Crystal record: WTiIr2O8 (Immm)

The starting structure is that of IrO2 (P4_2/mnm), with 1/4 of the Ir replaced by Ti and 1/4 of the Ir replaced by W in one ordered arrangement.

Method
PBEsol: plane-wave DFT, gave the structure
PET-OMat-S: machine-learned potential, relaxed for itself
r2SCAN: meta-GGA DFT, relaxed for itself

Computing times, on virtual CPUs of a shared Intel Xeon (Granite Rapids) server
Method | k-points | One run
PBEsol | 7×7×7 | 78 s on 1 CPU
r2SCAN | 7×7×7 | 51 s on 1 CPU
PET-OMat-S | n/a | under 1 s on 1 CPU
One run is the wall time to compute the 12-atom cell from scratch, at fixed geometry with those k-points, plus any analysis of its bands, orbitals and charges, which differs between methods.

The density of states is a broadened average over interpolated bands, and can be 20% or more from the value at the Fermi level itself.

Properties
Property | Method and value
Formation energy (eV/atom) | PBEsol gives −1.714, r2SCAN gives −1.836
Volume per atom (Å³) | PBEsol gives 10.72, PET-OMat-S gives 11.22, r2SCAN gives 10.82
Bulk modulus (GPa) | PBEsol gives 275, PET-OMat-S gives 239
Density of states within 0.4 eV of E_F (states/eV per atom) | PBEsol gives 0.33, r2SCAN gives 0.27
Shear modulus (GPa) | PBEsol gives 80, PET-OMat-S gives 93
Debye temperature from elasticity (K) | PBEsol gives 439, PET-OMat-S gives 475
Highest phonon at Γ (cm⁻¹) | PBEsol gives 745, PET-OMat-S gives 754

It has no band gap in PBEsol, and the states at the Fermi level are mainly Ir d and O p.

Stability
At 0 K, PBEsol finds no imaginary vibration at the zone centre.

Structure
The crystal is orthorhombic (Immm). Its primitive cell in extended XYZ format, in Å:
12
Lattice="-3.058 3.2597 -3.2269 3.058 3.2597 3.2269 3.058 -3.2597 -3.2269" pbc="T T T"
O 1.482 1.267 -3.227
O 0 0 -1.282
O 1.482 -1.267 -3.227
O 0 0 -5.172
O 1.576 4.527 0
O 3.058 0 -1.285
O 1.576 1.993 0
O 0 3.26 -1.942
Ti 0 3.26 0
W 0 0 -3.227
Ir 4.578 0 0
Ir 1.538 0 0